Relaxed structures: Pb2TiNbO6

One point defect at a time was put into Pb2TiNbO6: O vacancy (next to 2 Nb); Pb vacancy; O interstitial. The perfect cell has 30 atoms. Its lattice was held, and the atoms relaxed.

A neutral Pb vacancy in Pb2TiNbO6 (P4/mmm), 30-atom cell, relaxed in PBEsol (VASP):
29
Lattice="-3.9845 -3.9845 0 0 0 -7.9619 7.9689 -3.9845 0" pbc="T T T"
O 1.827 -4.017 -7.959
O 3.889 -2.06 -7.958
O 3.914 -5.935 -7.898
O -2.019 -3.991 -7.88
O 5.85 -3.982 -7.914
O -0.066 -2.031 -7.878
Pb -3.83 -3.949 -6.201
Pb 4.158 -3.979 -6.095
Pb 0.143 -3.909 -6.107
O 1.891 -5.986 -5.966
O 5.855 -5.969 -5.959
O 1.892 -2.019 -5.966
Nb 2.022 -5.986 -3.967
O 3.932 -5.947 -3.981
O -2.016 -3.986 -4.005
O 5.881 -3.98 -3.979
O -0.049 -2.019 -4.008
O 3.925 -2.021 -3.952
O 1.892 -3.995 -3.949
Nb -1.989 -2.001 -3.91
Nb 1.973 -1.948 -3.949
O 1.848 -5.965 -1.962
O 5.929 -5.952 -1.96
O 1.926 -2.057 -1.965
Pb 0.172 -3.925 -1.862
Pb 4.173 -3.931 -1.852
Ti 2.084 -5.976 -0.012
Ti -1.922 -1.983 -0.039
Ti 2.032 -1.918 -0.022

A neutral O interstitial in Pb2TiNbO6 (P4/mmm), 30-atom cell, relaxed in PBEsol (VASP):
31
Lattice="-3.9845 -3.9845 0 0 0 -7.9619 7.9689 -3.9845 0" pbc="T T T"
Ti 2.045 -5.93 -7.947
O 3.951 -5.908 -7.947
O -0.088 -5.823 -7.947
O -2.091 -3.961 -7.947
O 2.016 -3.945 -7.947
O 5.944 -3.926 -7.947
Ti -2.039 -2.085 -7.947
O 0.005 -2.019 -7.947
Ti 1.951 -2.019 -7.947
Pb 4.05 -3.871 -6.147
Pb -0.076 -0.249 -6.094
O 1.721 -5.901 -5.998
Pb -0.022 -4.131 -6.022
O -1.832 -1.95 -5.998
O 1.978 -1.959 -5.962
O 3.934 -5.991 -5.058
Nb 5.678 -5.996 -3.966
Nb 2.208 -5.95 -3.966
O -0.038 -5.786 -3.966
O 2.127 -3.977 -3.966
O 5.895 -3.956 -3.966
O -2.167 -3.945 -3.966
O -0.028 -2.036 -3.966
Nb 1.944 -1.998 -3.966
O 3.934 -5.991 -2.873
O 1.978 -1.959 -1.969
O 1.721 -5.901 -1.933
Pb -0.022 -4.131 -1.91
O -1.832 -1.95 -1.934
Pb 4.05 -3.871 -1.785
Pb -0.076 -0.249 -1.838
